Relaxed structures: GeSiO4

The amount of In in GeSiO4 was varied, by putting it in place of one Si atom in cells of 48 and 30 atoms. In each cell the atoms and the lattice relaxed.

In substituting for Si in GeSiO4 (I-4), 12.5% In, spin-polarized, relaxed in r2SCAN:
{"group": "I-4", "cell": {"a": 10.039, "c": 14.947}, "sites": [["Ge", "8g", 0.0031, 0.7531, 0.6276], ["Ge", "8g", 0.0158, 0.2611, 0.1276], ["In", "2a", 0, 0, 0], ["O", "8g", 0.0569, 0.6187, 0.0597], ["O", "8g", 0.0576, 0.6199, 0.5637], ["O", "8g", 0.0587, 0.1196, 0.5611], ["O", "8g", 0.1019, 0.1418, 0.067], ["O", "8g", 0.118, 0.8149, 0.1822], ["O", "8g", 0.1254, 0.2988, 0.6969], ["O", "8g", 0.1343, 0.3302, 0.1991], ["O", "8g", 0.1407, 0.8099, 0.6868], ["Si", "2b", 0, 0, 0.5], ["Si", "4f", 0, 0.5, 0.5029], ["Si", "8g", 0.2373, 0.7546, 0.2435]]}

In substituting for Si in GeSiO4 (I-4), 12.5% In, spin-polarized, relaxed in PBEsol:
{"group": "I-4", "cell": {"a": 10.08, "c": 14.959}, "sites": [["Ge", "8g", 0.0026, 0.7528, 0.6273], ["Ge", "8g", 0.0148, 0.2605, 0.1278], ["In", "2a", 0, 0, 0], ["O", "8g", 0.0583, 0.6187, 0.06], ["O", "8g", 0.0588, 0.6199, 0.5633], ["O", "8g", 0.0601, 0.1196, 0.561], ["O", "8g", 0.1014, 0.1415, 0.067], ["O", "8g", 0.1192, 0.8158, 0.1826], ["O", "8g", 0.1262, 0.3009, 0.6963], ["O", "8g", 0.1335, 0.3302, 0.1994], ["O", "8g", 0.1397, 0.8108, 0.687], ["Si", "2b", 0, 0, 0.5], ["Si", "4f", 0, 0.5, 0.5025], ["Si", "8g", 0.2384, 0.7542, 0.2438]]}

In substituting for Si in GeSiO4 (I-4), 12.5% In, spin-polarized, relaxed in HSE06:
{"group": "I-4", "cell": {"a": 10.176, "c": 15.008}, "sites": [["Ge", "8g", 0.0033, 0.7528, 0.6275], ["Ge", "8g", 0.0151, 0.2613, 0.1279], ["In", "2a", 0, 0, 0], ["O", "8g", 0.0514, 0.6188, 0.0595], ["O", "8g", 0.0518, 0.62, 0.5637], ["O", "8g", 0.0525, 0.12, 0.561], ["O", "8g", 0.0961, 0.1404, 0.0679], ["O", "8g", 0.1186, 0.8096, 0.1823], ["O", "8g", 0.1254, 0.2932, 0.6964], ["O", "8g", 0.1338, 0.3248, 0.1992], ["O", "8g", 0.14, 0.8038, 0.6871], ["Si", "2b", 0, 0, 0.5], ["Si", "4f", 0, 0.5, 0.5029], ["Si", "8g", 0.2375, 0.7546, 0.2438]]}

In substituting for Si in GeSiO4 (I-4), 20% In, spin-polarized, relaxed in r2SCAN:
{"group": "I-4", "cell": {"a": 11.4, "c": 7.467}, "sites": [["Ge", "2d", 0, 0.5, 0.75], ["Ge", "8g", 0.113, 0.2085, 0.2694], ["In", "2a", 0, 0, 0], ["O", "8g", 0.0125, 0.6248, 0.6194], ["O", "8g", 0.018, 0.7976, 0.3896], ["O", "8g", 0.0858, 0.8727, 0.8651], ["O", "8g", 0.1101, 0.3416, 0.1554], ["O", "8g", 0.2043, 0.7646, 0.5906], ["Si", "8g", 0.0976, 0.6984, 0.4874]]}

In substituting for Si in GeSiO4 (I-4), 20% In, spin-polarized, relaxed in PBEsol:
{"group": "I-4", "cell": {"a": 11.436, "c": 7.464}, "sites": [["Ge", "2d", 0, 0.5, 0.75], ["Ge", "8g", 0.1127, 0.7918, 0.2683], ["In", "2a", 0, 0, 0], ["O", "8g", 0.0107, 0.3743, 0.6194], ["O", "8g", 0.0185, 0.2013, 0.3893], ["O", "8g", 0.0854, 0.1281, 0.8668], ["O", "8g", 0.1091, 0.6579, 0.1548], ["O", "8g", 0.2047, 0.2358, 0.5913], ["Si", "8g", 0.0973, 0.3014, 0.4877]]}

In substituting for Si in GeSiO4 (I-4), 20% In, spin-polarized, relaxed in HSE06:
{"group": "I-4", "cell": {"a": 11.53, "c": 7.526}, "sites": [["Ge", "2d", 0, 0.5, 0.75], ["Ge", "8g", 0.1122, 0.2092, 0.2713], ["In", "2a", 0, 0, 0], ["O", "8g", 0.0165, 0.7927, 0.3916], ["O", "8g", 0.0188, 0.6222, 0.6204], ["O", "8g", 0.087, 0.8787, 0.8616], ["O", "8g", 0.1133, 0.3389, 0.1543], ["O", "8g", 0.2019, 0.7671, 0.5906], ["Si", "8g", 0.099, 0.698, 0.4885]]}
